Sc5As4S (Immm)

The starting structure is a calculated one from the Alexandria database (agm006097320).

VASP relaxed the cell in r2SCAN, with PBE PAW potentials (S, Sc_sv, As), a 450 eV cutoff, Gaussian smearing of 0.1 eV. A copy was also relaxed with PBEsol (VASP) and the machine-learned potential MACE-MPA-0.

Computing times, on virtual CPUs of a shared Intel Xeon server
Method | k-points | One run
r2SCAN (VASP) | 8×8×8 | 2.6 min on 6 CPUs
PBEsol (VASP) | 8×8×8 | 3.6 min on 2 CPUs
rMS-RPBEl (VASP) | 8×8×8 | 5.2 min on 4 CPUs
MACE-MPA-0 | n/a | under 1 s on 1 CPU
One run is the wall time to compute the 10-atom cell from scratch, at fixed geometry with those k-points, plus any analysis of its bands, orbitals and charges, which differs between methods.

The formation energy's elemental references include the S8 molecule. The density of states is a broadened average over interpolated bands, and can be 20% or more from the value at the Fermi level itself.

The crystal is orthorhombic (Immm). Its primitive cell in fractional coordinates:
a, b, c = 3.844, 5.432, 10.163 Å; α, β, γ = 105.5°, 100.9°, 90°
S 0 0.5 0
Sc 0 0 0
Sc 0.7998 0.7998 0.5997
Sc 0.2002 0.2002 0.4003
Sc 0.6001 0.6001 0.2003
Sc 0.3999 0.3999 0.7997
As 0.4011 0.9011 0.8022
As 0.5989 0.0989 0.1978
As 0.1986 0.6986 0.3971
As 0.8014 0.3014 0.6029

Property | Method and value
Formation energy (eV/atom) | r2SCAN gives −1.738, PBEsol gives −1.547, MACE-MPA-0 gives −1.493
Volume per atom (Å³) | r2SCAN gives 20.05, PBEsol gives 19.34, MACE-MPA-0 gives 20.11
Bulk modulus (GPa) | MACE-MPA-0 gives 85
Density of states within 0.4 eV of E_F (states/eV per atom) | r2SCAN gives 0.22, PBEsol gives 0.23

It has no band gap in r2SCAN, and the states at the Fermi level are mainly Sc d.

At 0 K, MACE-MPA-0 finds no imaginary vibration in a supercell of 80 atoms.